Orthorhombic RbCoGaF6 from first principles

The starting structure is that of CsMgAlF6 (Imma), with Mg replaced by Co, Cs replaced by Rb, and Al replaced by Ga.

VASP relaxed the atoms and the lattice in PBE+U, with PBE PAW potentials (F, Co, Ga_d, Rb_sv), a 520 eV cutoff, Gaussian smearing of 0.05 eV, U = 3.32 eV on Co d and 4×4×4 k-points along the computed cell's own vectors. r2SCAN was run once at that geometry, with no U, from the same starting spins. The spins are collinear and spin–orbit coupling is left out, so no moment has an orbital part. An atom's moment is the part within a sphere round it, so the atoms' moments needn't add up to the cell's. In a test, such moments on V to Ni lay typically 0.2 to 0.4 μB from measured ordered moments. In a test, a search of spin orders like the one below ended with antiparallel spins for three in four known antiferromagnets, and with parallel ones for seven in eight ferromagnets.

Computing times, on virtual CPUs of a shared Intel Xeon server
Method | k-points | Work | Runs | Total CPU time
PBE+U (VASP) | 4×4×4 | 1 cell of 18 atoms, relaxed | 5 | 5.1 h
r2SCAN (VASP) | 4×4×4 | 1 cell of 18 atoms, fixed geometry | 1 | 1.7 h
A total includes any relaxation, mostly from another method's geometry, and further runs for band edges, spin states, other properties or references, whose cells and meshes can differ.

The PBE+U formation energy is against the pure elements, each relaxed by the same method but with no U on Co. It includes the fitted corrections of Wang et al. (2021) that the Materials Project uses: −0.462 eV for each F and −1.638 eV for each Co. In a test on known compounds, such values lay typically 0.05 eV per atom from measured enthalpies, and over 0.18 in one case of ten. It doesn't show whether the crystal is stable against other compounds.

The crystal is orthorhombic (Imma). Its 18-atom cell in extended XYZ format, in Å:
18
Lattice="-3.7263 3.6603 5.1838 3.7263 -3.6603 5.1838 3.7263 3.6603 -5.1838" pbc="T T T"
F 3.726 -1.83 3.199
F 0 1.83 4.364
F 5.275 -0.458 1.308
F 2.178 4.119 1.308
F 1.548 0.458 6.492
F 2.178 -0.458 1.308
F 0 5.49 1.985
F 3.726 1.83 0.82
F -1.548 4.119 3.876
F 1.548 -0.458 3.876
F 2.178 3.202 -1.308
F 1.548 4.119 3.876
Co 0 0 5.184
Co 3.726 0 0
Ga 1.863 -1.83 2.592
Ga 1.863 1.83 -2.592
Rb 3.726 1.83 3.82
Rb 0 1.83 1.364

Spin moments in μB, in the same order of atoms:
PBE+U: 0.00 0.00 −0.02 0.02 0.02 −0.02 0.00 0.00 −0.02 0.02 0.02 −0.02 2.79 −2.79 0.00 0.00 0.00 0.00
r2SCAN: 0.00 0.00 −0.03 0.03 0.03 −0.03 0.00 0.00 −0.03 0.03 0.03 −0.03 2.76 −2.76 0.00 0.00 0.00 0.00

Net spin moment of the 18-atom cell: PBE+U gives 0.00 μB, r2SCAN gives 0.00 μB
Formation energy: PBE+U gives −2.826 eV/atom
Volume: PBE+U gives 15.71 Å³ per atom

In PBE+U the state given has antiparallel spins that cancel, and a gap at the computed k-points. Its spins started with sizes of 4 μB on Co. The crystal was first relaxed from a start with parallel spins, and one other pattern of signs was then tried at that geometry. That lay 12 meV per atom of Co below the first state, so it was relaxed in its turn and is the one given. The first had parallel spins, with a net moment of 6.00 μB for this cell. An order that wasn't tried may lie lower. The relaxation kept the symmetry of the atoms and their starting spins. Any distortions of under 0.02 Å were then averaged out.